Relaxed structures: WMoN2

Biaxial strain was applied to WMoN2 in the (11-20) plane. Positive strain is tensile. Indices refer to the conventional cell of the ordered crystal (R3). On the hexagonal axes of the simpler crystal in which Mo and W aren't told apart, (11-20) is of the type {10-10}. The atoms and the rest of the lattice relaxed, so that the only stress is the imposed one.

WMoN2 (R3), -1.2% biaxial strain in the (11-20) plane, relaxed in PBEsol:
12
Lattice="-2.9546 -2.9738 -2.4744 2.954 2.9744 -2.4744 4.973 -2.9703 2.4754" pbc="T T T"
N 0.996 -0.993 -3.314
W 1.009 -2.97 -2.474
W 2.972 -0.985 -2.473
N 2.997 -2.962 -1.654
N 4.942 -1.002 -1.633
N 0.016 -1.984 -0.841
N 1.985 -0.001 -0.838
Mo 3.983 -3.959 0
Mo 2 -1.985 0
Mo 5.957 -1.977 0.001
W 0.005 -0.003 0
N 3.983 -1.97 0.861

WMoN2 (R3), +1.2% biaxial strain in the (11-20) plane, relaxed in PBEsol:
12
Lattice="-3.0258 -3.0466 -2.4275 3.0263 3.046 -2.4274 5.0932 -3.0419 2.4266" pbc="T T T"
N 1.025 -1.02 -3.223
W 3.049 -1.008 -2.429
N 3.069 -3.032 -1.654
N 5.062 -1.028 -1.631
N 0.015 -2.032 -0.797
N 2.033 -0.001 -0.794
Mo 4.084 -4.054 0
Mo 2.046 -2.034 -0.001
Mo 6.101 -2.027 -0.001
W 0.002 -0.004 0
W 4.059 0.002 0
N 4.079 -2.015 0.815

WMoN2 (R3), +2.4% biaxial strain in the (11-20) plane, relaxed in PBEsol:
12
Lattice="-3.0615 -3.0829 -2.4076 3.0623 3.082 -2.4075 5.1534 -3.0777 2.4061" pbc="T T T"
N 1.04 -1.033 -3.185
W 3.088 -1.018 -2.409
Mo 1.018 1.025 -2.409
W 3.062 3.078 -2.407
N 3.105 -3.067 -1.653
N 5.121 -1.042 -1.63
N 0.014 -2.055 -0.779
N 2.056 0 -0.777
Mo 4.137 -4.1 -0.001
Mo 2.068 -2.058 -0.002
W 4.106 0 0.001
N 4.127 -2.038 0.797

WMoN2 (R3), +2.4% biaxial strain in the (11-20) plane, other dimensions held, relaxed in PBEsol:
12
Lattice="-3.0619 -3.0824 -2.4496 3.0619 3.0824 -2.4496 5.1538 -3.0782 2.4496" pbc="T T T"
N 1.038 -1.032 -3.251
W 3.086 -1.019 -2.45
Mo 1.019 1.026 -2.45
N 3.105 -3.066 -1.672
N 5.118 -1.042 -1.646
N 0.015 -2.056 -0.804
N 2.057 -0.001 -0.801
Mo 4.135 -4.102 0
Mo 2.069 -2.057 0
W 0.001 -0.003 0
W 4.107 0.001 0.001
N 4.127 -2.037 0.825
